Relaxed structures: Pt2Ni6GeSi7

The amount of Al in Pt2Ni6GeSi7 was varied, by putting it in place of one Ni atom (site 6 of 6) in cells of 32 and 16 atoms. In each cell the atoms and the lattice relaxed.

Pt2Ni6GeSi7 (Pm), relaxed in AM05 (VASP):
{"group": "Pm", "cell": {"a": 5.246, "b": 3.402, "c": 11.377, "beta": 90.33}, "sites": [["Ge", "1a", 0.1894, 0, 0.8073], ["Ni", "1a", 0.0101, 0, 0.0908], ["Ni", "1a", 0.5069, 0, 0.6578], ["Ni", "1a", 0.5136, 0, 0.1524], ["Ni", "1b", 0.4957, 0.5, 0.3372], ["Ni", "1b", 0.4981, 0.5, 0.8517], ["Ni", "1b", 0.9823, 0.5, 0.9148], ["Pt", "1a", 0, 0, 0.5982], ["Pt", "1b", 0.9968, 0.5, 0.397], ["Si", "1a", 0.189, 0, 0.2774], ["Si", "1a", 0.6592, 0, 0.4549], ["Si", "1a", 0.6786, 0, 0.961], ["Si", "1b", 0.3205, 0.5, 0.0437], ["Si", "1b", 0.3377, 0.5, 0.5414], ["Si", "1b", 0.808, 0.5, 0.7199], ["Si", "1b", 0.8142, 0.5, 0.1946]]}

Al substituting for Ni (site 6 of 6) in Pt2Ni6GeSi7 (Pm), 8.33% Al, relaxed in PBE (our DFT code):
32
Lattice="3.5172 -5.2593 0.0032 3.5172 5.2593 -0.0032 -3.5172 -0.0559 11.7053" pbc="T T T"
Si 1.628 1.772 0.435
Si 5.407 1.772 0.435
Ni 0 0.037 1.091
Al 3.517 0.083 1.08
Ni 3.517 -2.447 1.735
Ni 3.517 2.513 1.666
Si 1.603 -1.108 2.377
Si 5.431 -1.108 2.377
Si 0 1.011 3.242
Si 3.517 1.145 3.501
Ni 1.823 -2.687 4.05
Ni 1.694 2.573 4.047
Pt 1.728 -0.044 4.65
Pt 5.306 -0.044 4.65
Si 0 -1.841 5.339
Si 3.517 -1.814 5.392
Si 1.776 -3.532 6.363
Si 1.741 1.727 6.359
Pt 0 -0.059 7.022
Pt 3.517 -0.037 6.989
Ni 0 -2.647 7.65
Ni 0 2.622 7.69
Si -1.769 -1.067 8.378
Si 1.769 -1.067 8.378
Ge 0 0.953 9.416
Ge 3.517 0.964 9.4
Ni 1.787 -2.675 9.956
Ni 1.73 2.585 9.952
Ni -1.767 -0.115 10.67
Ni 1.767 -0.115 10.67
Si 0 -1.785 11.096
Si 0 3.537 11.229

Al substituting for Ni (site 6 of 6) in Pt2Ni6GeSi7 (Pm), 16.7% Al, relaxed in PBE (our DFT code):
16
Lattice="-3.6034 0 0 0 -5.1235 -0.0177 0 -0.0065 12.1053" pbc="T T T"
Si -1.802 -3.369 0.299
Al 0 -0.009 1.217
Ni 0 -2.602 1.507
Si -1.802 -1.41 2.547
Si 0 -3.707 3.599
Ni -1.802 -2.557 4.523
Pt -1.802 -5.105 4.694
Si 0 -1.668 5.596
Si -1.802 -3.439 6.651
Pt 0 -5.105 7.259
Ni 0 -2.533 7.958
Si -1.802 -1.009 8.61
Ge 0 -4.177 9.705
Ni -1.802 -2.597 10.206
Ni -1.802 -0.089 10.945
Si 0 -1.663 11.383

Al substituting for Ni (site 6 of 6) in Pt2Ni6GeSi7 (Pm), 16.7% Al, relaxed in AM05 (VASP):
16
Lattice="-3.564 0 0 0 -5.0674 -0.0103 0 -0.0232 11.8729" pbc="T T T"
Si -1.782 -3.303 0.296
Al 0 -5.061 1.152
Ni 0 -2.555 1.493
Si -1.782 -1.365 2.505
Si 0 -3.714 3.54
Ni -1.782 -2.556 4.419
Pt -1.782 -5.074 4.66
Si 0 -1.69 5.49
Si -1.782 -3.389 6.551
Pt 0 -5.052 7.108
Ni 0 -2.506 7.835
Si -1.782 -0.993 8.441
Ge 0 -4.16 9.531
Ni -1.782 -2.595 9.984
Ni -1.782 -0.108 10.747
Si 0 -1.672 11.137

Al substituting for Ni (site 6 of 6) in Pt2Ni6GeSi7 (Pm), 16.7% Al, relaxed in r2SCAN (our DFT code):
16
Lattice="-3.5517 0 0 0 -4.9655 -0.009 0 -0.0285 12.536" pbc="T T T"
Si -1.776 -3.315 0.31
Al 0 -0.026 1.379
Ni 0 -2.511 1.5
Si -1.776 -1.63 2.677
Si 0 -3.406 3.645
Pt -1.776 -4.945 4.44
Ni -1.776 -2.46 4.833
Si 0 -1.4 5.784
Si -1.776 -3.453 6.83
Pt 0 -4.967 7.691
Ni 0 -2.488 8.2
Si -1.776 -1.09 8.988
Ge 0 -4.012 10.072
Ni -1.776 -2.545 10.7
Ni -1.776 -0.103 11.306
Si 0 -1.6 11.86
